Relaxed structures: Mo2Re2S7Se

Hydrostatic pressure was applied to Mo2Re2S7Se. The atoms and the lattice relaxed at each pressure.

Mo2Re2S7Se (P3m1), unstable to distortion according to a learned potential, relaxed in r2SCAN+D3(BJ):
{"group": "P3m1", "cell": {"a": 3.215, "c": 24.378}, "sites": [["Mo", "1b", "1/3", "2/3", 0.8785], ["Mo", "1c", "2/3", "1/3", 0.6277], ["Re", "1b", "1/3", "2/3", 0.3695], ["Re", "1c", "2/3", "1/3", 0.1267], ["S", "1b", "1/3", "2/3", 0.0658], ["S", "1b", "1/3", "2/3", 0.1883], ["S", "1b", "1/3", "2/3", 0.6903], ["S", "1c", "2/3", "1/3", 0.3079], ["S", "1c", "2/3", "1/3", 0.4304], ["S", "1c", "2/3", "1/3", 0.8153], ["S", "1c", "2/3", "1/3", 0.9416], ["Se", "1b", "1/3", "2/3", 0.558]]}

Mo2Re2S7Se (P3m1), unstable to distortion according to a learned potential, relaxed in rVV10:
{"group": "P3m1", "cell": {"a": 3.258, "c": 24.579}, "sites": [["Mo", "1b", "1/3", "2/3", 0.8785], ["Mo", "1c", "2/3", "1/3", 0.6282], ["Re", "1b", "1/3", "2/3", 0.3697], ["Re", "1c", "2/3", "1/3", 0.1261], ["S", "1b", "1/3", "2/3", 0.0647], ["S", "1b", "1/3", "2/3", 0.1888], ["S", "1b", "1/3", "2/3", 0.6912], ["S", "1c", "2/3", "1/3", 0.307], ["S", "1c", "2/3", "1/3", 0.4313], ["S", "1c", "2/3", "1/3", 0.8148], ["S", "1c", "2/3", "1/3", 0.9421], ["Se", "1b", "1/3", "2/3", 0.5576]]}

Mo2Re2S7Se (P3m1), unstable to distortion according to a learned potential, relaxed in HSE06+D3(BJ):
{"group": "P3m1", "cell": {"a": 3.148, "c": 23.598}, "sites": [["Mo", "1b", "1/3", "2/3", 0.8781], ["Mo", "1c", "2/3", "1/3", 0.6277], ["Re", "1b", "1/3", "2/3", 0.3704], ["Re", "1c", "2/3", "1/3", 0.1263], ["S", "1b", "1/3", "2/3", 0.0629], ["S", "1b", "1/3", "2/3", 0.1908], ["S", "1b", "1/3", "2/3", 0.6924], ["S", "1c", "2/3", "1/3", 0.3058], ["S", "1c", "2/3", "1/3", 0.4339], ["S", "1c", "2/3", "1/3", 0.8128], ["S", "1c", "2/3", "1/3", 0.9433], ["Se", "1b", "1/3", "2/3", 0.5557]]}

Mo2Re2S7Se (P3m1), at 0.5 GPa, relaxed in r2SCAN+D3(BJ):
{"group": "P3m1", "cell": {"a": 3.206, "c": 24.206}, "sites": [["Mo", "1b", "1/3", "2/3", 0.8784], ["Mo", "1c", "2/3", "1/3", 0.6278], ["Re", "1b", "1/3", "2/3", 0.3696], ["Re", "1c", "2/3", "1/3", 0.1266], ["S", "1b", "1/3", "2/3", 0.0652], ["S", "1b", "1/3", "2/3", 0.1889], ["S", "1b", "1/3", "2/3", 0.6909], ["S", "1c", "2/3", "1/3", 0.3072], ["S", "1c", "2/3", "1/3", 0.4311], ["S", "1c", "2/3", "1/3", 0.8147], ["S", "1c", "2/3", "1/3", 0.9421], ["Se", "1b", "1/3", "2/3", 0.5575]]}

Mo2Re2S7Se (P3m1), at 0.5 GPa, relaxed in rVV10:
{"group": "P3m1", "cell": {"a": 3.251, "c": 24.42}, "sites": [["Mo", "1b", "1/3", "2/3", 0.8784], ["Mo", "1c", "2/3", "1/3", 0.6283], ["Re", "1b", "1/3", "2/3", 0.3699], ["Re", "1c", "2/3", "1/3", 0.126], ["S", "1b", "1/3", "2/3", 0.064], ["S", "1b", "1/3", "2/3", 0.1893], ["S", "1b", "1/3", "2/3", 0.6917], ["S", "1c", "2/3", "1/3", 0.3065], ["S", "1c", "2/3", "1/3", 0.432], ["S", "1c", "2/3", "1/3", 0.8143], ["S", "1c", "2/3", "1/3", 0.9424], ["Se", "1b", "1/3", "2/3", 0.5572]]}

Mo2Re2S7Se (P3m1), at 0.5 GPa, relaxed in HSE06+D3(BJ):
{"group": "P3m1", "cell": {"a": 3.141, "c": 23.496}, "sites": [["Mo", "1b", "1/3", "2/3", 0.8779], ["Mo", "1c", "2/3", "1/3", 0.6279], ["Re", "1b", "1/3", "2/3", 0.3705], ["Re", "1c", "2/3", "1/3", 0.1262], ["S", "1b", "1/3", "2/3", 0.0624], ["S", "1b", "1/3", "2/3", 0.1912], ["S", "1b", "1/3", "2/3", 0.6929], ["S", "1c", "2/3", "1/3", 0.3054], ["S", "1c", "2/3", "1/3", 0.4344], ["S", "1c", "2/3", "1/3", 0.8123], ["S", "1c", "2/3", "1/3", 0.9434], ["Se", "1b", "1/3", "2/3", 0.5555]]}

Mo2Re2S7Se (P3m1), at 1 GPa, relaxed in r2SCAN+D3(BJ):
{"group": "P3m1", "cell": {"a": 3.199, "c": 24.061}, "sites": [["Mo", "1b", "1/3", "2/3", 0.8784], ["Mo", "1c", "2/3", "1/3", 0.6278], ["Re", "1b", "1/3", "2/3", 0.3697], ["Re", "1c", "2/3", "1/3", 0.1265], ["S", "1b", "1/3", "2/3", 0.0646], ["S", "1b", "1/3", "2/3", 0.1894], ["S", "1b", "1/3", "2/3", 0.6914], ["S", "1c", "2/3", "1/3", 0.3067], ["S", "1c", "2/3", "1/3", 0.4317], ["S", "1c", "2/3", "1/3", 0.8142], ["S", "1c", "2/3", "1/3", 0.9425], ["Se", "1b", "1/3", "2/3", 0.5571]]}

Mo2Re2S7Se (P3m1), at 1 GPa, relaxed in rVV10:
{"group": "P3m1", "cell": {"a": 3.244, "c": 24.285}, "sites": [["Mo", "1b", "1/3", "2/3", 0.8783], ["Mo", "1c", "2/3", "1/3", 0.6284], ["Re", "1b", "1/3", "2/3", 0.37], ["Re", "1c", "2/3", "1/3", 0.1259], ["S", "1b", "1/3", "2/3", 0.0634], ["S", "1b", "1/3", "2/3", 0.1897], ["S", "1b", "1/3", "2/3", 0.6922], ["S", "1c", "2/3", "1/3", 0.3062], ["S", "1c", "2/3", "1/3", 0.4326], ["S", "1c", "2/3", "1/3", 0.8138], ["S", "1c", "2/3", "1/3", 0.9427], ["Se", "1b", "1/3", "2/3", 0.5568]]}

Mo2Re2S7Se (P3m1), at 1 GPa, relaxed in HSE06+D3(BJ):
{"group": "P3m1", "cell": {"a": 3.134, "c": 23.405}, "sites": [["Mo", "1b", "1/3", "2/3", 0.8778], ["Mo", "1c", "2/3", "1/3", 0.628], ["Re", "1b", "1/3", "2/3", 0.3706], ["Re", "1c", "2/3", "1/3", 0.126], ["S", "1b", "1/3", "2/3", 0.0618], ["S", "1b", "1/3", "2/3", 0.1914], ["S", "1b", "1/3", "2/3", 0.6933], ["S", "1c", "2/3", "1/3", 0.3051], ["S", "1c", "2/3", "1/3", 0.435], ["S", "1c", "2/3", "1/3", 0.8119], ["S", "1c", "2/3", "1/3", 0.9437], ["Se", "1b", "1/3", "2/3", 0.5553]]}

Mo2Re2S7Se (P3m1), at 1.5 GPa, relaxed in r2SCAN+D3(BJ):
{"group": "P3m1", "cell": {"a": 3.192, "c": 23.933}, "sites": [["Mo", "1b", "1/3", "2/3", 0.8783], ["Mo", "1c", "2/3", "1/3", 0.6279], ["Re", "1b", "1/3", "2/3", 0.3698], ["Re", "1c", "2/3", "1/3", 0.1264], ["S", "1b", "1/3", "2/3", 0.064], ["S", "1b", "1/3", "2/3", 0.1899], ["S", "1b", "1/3", "2/3", 0.6918], ["S", "1c", "2/3", "1/3", 0.3063], ["S", "1c", "2/3", "1/3", 0.4322], ["S", "1c", "2/3", "1/3", 0.8138], ["S", "1c", "2/3", "1/3", 0.9428], ["Se", "1b", "1/3", "2/3", 0.5568]]}

Mo2Re2S7Se (P3m1), at 1.5 GPa, relaxed in rVV10:
{"group": "P3m1", "cell": {"a": 3.237, "c": 24.166}, "sites": [["Mo", "1b", "1/3", "2/3", 0.8782], ["Mo", "1c", "2/3", "1/3", 0.6285], ["Re", "1b", "1/3", "2/3", 0.3701], ["Re", "1c", "2/3", "1/3", 0.1257], ["S", "1b", "1/3", "2/3", 0.0629], ["S", "1b", "1/3", "2/3", 0.19], ["S", "1b", "1/3", "2/3", 0.6927], ["S", "1c", "2/3", "1/3", 0.3058], ["S", "1c", "2/3", "1/3", 0.4331], ["S", "1c", "2/3", "1/3", 0.8134], ["S", "1c", "2/3", "1/3", 0.943], ["Se", "1b", "1/3", "2/3", 0.5565]]}

Mo2Re2S7Se (P3m1), at 1.5 GPa, relaxed in HSE06+D3(BJ):
{"group": "P3m1", "cell": {"a": 3.127, "c": 23.33}, "sites": [["Mo", "1b", "1/3", "2/3", 0.8778], ["Mo", "1c", "2/3", "1/3", 0.6281], ["Re", "1b", "1/3", "2/3", 0.3707], ["Re", "1c", "2/3", "1/3", 0.1259], ["S", "1b", "1/3", "2/3", 0.0613], ["S", "1b", "1/3", "2/3", 0.1917], ["S", "1b", "1/3", "2/3", 0.6937], ["S", "1c", "2/3", "1/3", 0.3048], ["S", "1c", "2/3", "1/3", 0.4354], ["S", "1c", "2/3", "1/3", 0.8116], ["S", "1c", "2/3", "1/3", 0.9439], ["Se", "1b", "1/3", "2/3", 0.5551]]}
